Relaxed structures: Mg3ZnO4

The crystal structure of Mg3ZnO4 was changed from R-3m to Cmmm, Pm-3m or P4/mmm. The composition was held, and the atoms and the lattice relaxed within each structure's symmetry.

Mg3ZnO4 (R-3m), relaxed in PBE (CP2K):
{"group": "R-3m", "cell": {"a": 3.043, "c": 29.72}, "sites": [["Mg", "3b", 0, 0, 0.5], ["Mg", "6c", 0, 0, 0.2501], ["O", "6c", 0, 0, 0.125], ["O", "6c", 0, 0, 0.3761], ["Zn", "3a", 0, 0, 0]]}

Mg3ZnO4 (P4/mmm), relaxed in PBE (CP2K):
{"group": "P4/mmm", "cell": {"a": 3.037, "c": 8.617}, "sites": [["Mg", "1b", 0, 0, 0.5], ["Mg", "2h", 0.5, 0.5, 0.2521], ["O", "1c", 0.5, 0.5, 0], ["O", "1d", 0.5, 0.5, 0.5], ["O", "2g", 0, 0, 0.254], ["Zn", "1a", 0, 0, 0]]}
